Tetragonal ZrPd5Ag2 from first principles

The starting structure is a calculated one from the Alexandria database (agm006012045).

How was it computed?
The geometry is from r2SCAN (our DFT code, 500 eV cutoff) under symmetry constraints. Values from PBEsol (our DFT code) and the machine-learned potential PET-MAD-S 1.6 follow a separate relaxation.

Computing times, on virtual CPUs of a shared AMD EPYC server
Method | k-points | One run
r2SCAN (our DFT code) | 10×10×10 | 1.7 min on 1 CPU
r2SCAN (VASP) | 10×10×10 | not given
PBEsol (our DFT code) | 10×10×10 | 66 s on 1 CPU
r2SCAN (our DFT code, second run) | 10×10×10 | 52 s on 1 CPU
HSE06 (our DFT code) | 10×10×10 | 64 s on 16 CPUs
HSE12 (our DFT code) | 10×10×10 | 67 s on 16 CPUs
PET-MAD-S 1.6 | n/a | under 1 s on 1 CPU
One run is the wall time to compute the 8-atom cell from scratch, at fixed geometry with those k-points, plus any analysis of its bands, orbitals and charges, which differs between methods.

The density of states is a broadened average over interpolated bands, and can be 20% or more from the value at the Fermi level itself.

Where are the atoms?
The crystal is tetragonal (I4/mmm). Its primitive cell in POSCAR format:
ZrPd5Ag2
1.0
-4.067 0 0
0 4.067 0
2.0335 -2.0335 -7.7659
Zr Pd Ag
1 5 2
Direct
0 0 0
0.5 0.5 0
0.8776 0.3776 0.7553
0.1224 0.6224 0.2447
0.3776 0.8776 0.7553
0.6224 0.1224 0.2447
0.7485 0.7485 0.497
0.2515 0.2515 0.503

What does the calculation predict?
Property | r2SCAN | PBEsol | PET-MAD-S 1.6
Formation energy (eV/atom) | −0.481 | −0.464 | −0.497
Volume per atom (Å³) | 16.06 | 15.63 | 16.18
Bulk modulus (GPa) | n/a | 171 | 129
Density of states at E_F (states/eV per atom) | 0.33 | 0.33 | n/a
Shear modulus (GPa) | n/a | 66 | 52
Debye temperature from elasticity (K) | n/a | 325 | 289
Highest phonon at Γ (cm⁻¹) | n/a | 211 | 197

It has no band gap in r2SCAN. It has none in HSE06 or HSE12 either. The force field EAM disagrees on the shear modulus, giving 31 GPa.

What is known of its stability?
At 0 K, PBEsol finds no imaginary vibration at the zone centre.